Relaxed structures: Ba3AlAs3

Shear strain was applied to Ba3AlAs3 between [010] and [001]. The strain is the decrease of the right angle between them, in hundredths of a radian. Only the atoms relaxed in the strained cells.

Ba3AlAs3 (Cmce), relaxed in PBE (GPAW):
{"group": "Cmce", "cell": {"a": 20.096, "b": 6.94, "c": 13.441}, "sites": [["Al", "8d", 0.0828, 0, 0], ["As", "8f", 0, 0.2021, 0.0968], ["As", "16g", 0.1565, 0.1927, 0.8823], ["Ba", "8f", 0, 0.1697, 0.3481], ["Ba", "16g", 0.176, 0.1893, 0.6298]]}

Ba3AlAs3 (Cmce), +0.75% shear strain between [010] and [001], relaxed in PBE (GPAW):
{"group": "C2/m", "cell": {"a": 6.94, "b": 20.096, "c": 13.441, "beta": 90.43}, "sites": [["Al", "4g", 0, 0.0827, 0], ["Al", "4h", 0, 0.4171, 0.5], ["As", "4i", 0.2009, 0.5, 0.4032], ["As", "4i", 0.2033, 0, 0.0969], ["As", "8j", 0.1917, 0.1564, 0.8824], ["As", "8j", 0.1937, 0.3434, 0.6177], ["Ba", "4i", 0.1689, 0, 0.3478], ["Ba", "4i", 0.1705, 0.5, 0.1516], ["Ba", "8j", 0.1887, 0.324, 0.8701], ["Ba", "8j", 0.1898, 0.1759, 0.6297]]}

Ba3AlAs3 (Cmce), +1.5% shear strain between [010] and [001], relaxed in PBE (GPAW):
{"group": "C2/m", "cell": {"a": 6.94, "b": 20.096, "c": 13.441, "beta": 90.86}, "sites": [["Al", "4g", 0, 0.0825, 0], ["Al", "4h", 0, 0.417, 0.5], ["As", "4i", 0.1997, 0.5, 0.4033], ["As", "4i", 0.2045, 0, 0.097], ["As", "8j", 0.1907, 0.1563, 0.8824], ["As", "8j", 0.1948, 0.3433, 0.6178], ["Ba", "4i", 0.1681, 0, 0.3475], ["Ba", "4i", 0.1713, 0.5, 0.1513], ["Ba", "8j", 0.1882, 0.3239, 0.87], ["Ba", "8j", 0.1904, 0.1758, 0.6296]]}

Ba3AlAs3 (Cmce), +2.25% shear strain between [010] and [001], relaxed in PBE (GPAW):
{"group": "C2/m", "cell": {"a": 6.94, "b": 20.096, "c": 13.442, "beta": 91.29}, "sites": [["Al", "4g", 0, 0.0824, 0], ["Al", "4h", 0, 0.4169, 0.5], ["As", "4i", 0.1985, 0.5, 0.4033], ["As", "4i", 0.2057, 0, 0.0971], ["As", "8j", 0.1897, 0.1562, 0.8825], ["As", "8j", 0.1959, 0.3432, 0.6179], ["Ba", "4i", 0.1674, 0, 0.3472], ["Ba", "4i", 0.1721, 0.5, 0.151], ["Ba", "8j", 0.1876, 0.3239, 0.8699], ["Ba", "8j", 0.1909, 0.1758, 0.6295]]}
